Tetragonal Sc4TiAs5 from first principles

The starting structure is a calculated one from the Alexandria database (agm006086586).

How was it computed?
r2SCAN: meta-GGA DFT (our DFT code), gave the structure
HSE06: hybrid DFT (our DFT code), at the r2SCAN geometry
PBEsol: plane-wave DFT (our DFT code), relaxed for itself
PET-OMat-S: machine-learned potential, relaxed for itself

Computing times, on virtual CPUs of a shared AMD EPYC server
Method | k-points | One run
r2SCAN (our DFT code) | 7×7×7 | 73 s on 1 CPU
r2SCAN (VASP) | 7×7×7 | not given
PBEsol (our DFT code) | 7×7×7 | 42 s on 1 CPU
SCAN+rVV10 (VASP) | 7×7×7 | not given
r2SCAN (our DFT code, second run) | 7×7×7 | 45 s on 1 CPU
HSE06 (our DFT code) | 7×7×7 | 48 s on 12 CPUs
PET-OMat-S | n/a | under 1 s on 1 CPU
One run is the wall time to compute the 10-atom cell from scratch, at fixed geometry with those k-points, plus any analysis of its bands, orbitals and charges, which differs between methods.

HSE06 tends to make a metal's bands too wide and its moments too large, so a GGA is often nearer to measurement. The density of states is a broadened average over interpolated bands, and can be 20% or more from the value at the Fermi level itself.

What does the calculation predict?
Property | r2SCAN | HSE06 | PBEsol | PET-OMat-S
Formation energy (eV/atom) | −1.481 | n/a | −1.309 | −1.250
Volume per atom (Å³) | 19.75 | n/a | 19.08 | 19.93
Bulk modulus (GPa) | n/a | n/a | 99 | 90
Density of states at E_F (states/eV per atom) | 0.31 | 0.24 | 0.31 | n/a
Shear modulus (GPa) | n/a | n/a | 61 | 53
Debye temperature from elasticity (K) | n/a | n/a | 422 | 396
Highest phonon at Γ (cm⁻¹) | n/a | n/a | 274 | 255

It has no band gap in r2SCAN, and the states at the Fermi level are mainly Ti d and Sc d. It has none in HSE06 either.

What is known of its stability?
At 0 K, PBEsol finds no imaginary vibration at the zone centre.

Where are the atoms?
The crystal is tetragonal (I4/m). Its primitive cell in fractional coordinates:
a, b, c = 6.619, 6.619, 6.619 Å; α, β, γ = 99.62°, 99.62°, 131.75°
Sc 0.8005 0.4028 0.2033
Sc 0.1995 0.5972 0.7967
Sc 0.4028 0.1995 0.6023
Sc 0.5972 0.8005 0.3977
Ti 0 0 0
As 0.5 0.5 0
As 0.9018 0.7075 0.6093
As 0.0982 0.2925 0.3907
As 0.7075 0.0982 0.8057
As 0.2925 0.9018 0.1943